Relaxed structures: HfNbN2

One point defect at a time was put into HfNbN2: N vacancy; Nb vacancy; Hf vacancy. The perfect cell has 36 atoms. Its lattice was held, and the atoms relaxed.

HfNbN2 (P3m1), relaxed in PBE (Quantum ESPRESSO):
{"group": "P3m1", "cell": {"a": 3.051, "c": 5.559}, "sites": [["Hf", "1b", "1/3", "2/3", 0.5], ["N", "1a", 0, 0, 0.2429], ["N", "1a", 0, 0, 0.757], ["Nb", "1c", "2/3", "1/3", 0.0001]]}

A neutral N vacancy in HfNbN2 (P3m1), 36-atom cell, relaxed in PBE (Quantum ESPRESSO):
{"group": "R3m", "cell": {"a": 9.153, "c": 16.677}, "sites": [["Hf", "9b", 0.1102, 0.5551, 0.5008], ["Hf", "9b", 0.1102, 0.5551, 0.832], ["Hf", "9b", 0.1104, 0.5552, 0.1666], ["N", "3a", 0, 0, 0.2523], ["N", "3a", 0, 0, 0.4142], ["N", "3a", 0, 0, 0.5854], ["N", "3a", 0, 0, 0.7484], ["N", "3a", 0, 0, 0.9234], ["N", "18c", 0.0005, 0.3361, 0.0806], ["N", "18c", 0.0007, 0.334, 0.9184], ["Nb", "9b", 0.2199, 0.4399, 0.6683], ["Nb", "9b", 0.222, 0.4441, 0.9994], ["Nb", "9b", 0.2221, 0.4443, 0.3334]]}

A neutral Nb vacancy in HfNbN2 (P3m1), 36-atom cell, relaxed in PBE (Quantum ESPRESSO):
{"group": "R3m", "cell": {"a": 9.153, "c": 16.677}, "sites": [["Hf", "9b", 0.2156, 0.1078, 0.7274], ["Hf", "9b", 0.2166, 0.1083, 0.0495], ["Hf", "9b", 0.2177, 0.1088, 0.3898], ["N", "9b", 0.0961, 0.548, 0.4716], ["N", "9b", 0.0979, 0.5489, 0.6379], ["N", "9b", 0.1094, 0.5547, 0.1426], ["N", "9b", 0.1103, 0.2207, 0.1397], ["N", "9b", 0.1106, 0.5553, 0.9704], ["N", "9b", 0.1108, 0.2216, 0.6374], ["Nb", "3a", 0, 0, 0.2217], ["Nb", "3a", 0, 0, 0.5564], ["Nb", "18c", 0.0051, 0.3344, 0.889]]}

A neutral Hf vacancy in HfNbN2 (P3m1), 36-atom cell, relaxed in PBE (Quantum ESPRESSO):
{"group": "R3m", "cell": {"a": 9.153, "c": 16.677}, "sites": [["Hf", "3a", 0, 0, 0.6098], ["Hf", "3a", 0, 0, 0.9446], ["Hf", "18c", 0.0103, 0.3369, 0.9446], ["N", "9b", 0.2178, 0.4357, 0.0326], ["N", "9b", 0.2179, 0.4358, 0.8573], ["N", "9b", 0.2204, 0.4407, 0.5257], ["N", "9b", 0.2211, 0.4422, 0.3614], ["N", "9b", 0.2216, 0.4431, 0.6963], ["N", "9b", 0.2217, 0.1109, 0.5268], ["Nb", "9b", 0.1098, 0.2195, 0.1145], ["Nb", "9b", 0.11, 0.22, 0.4425], ["Nb", "9b", 0.1105, 0.221, 0.7763]]}
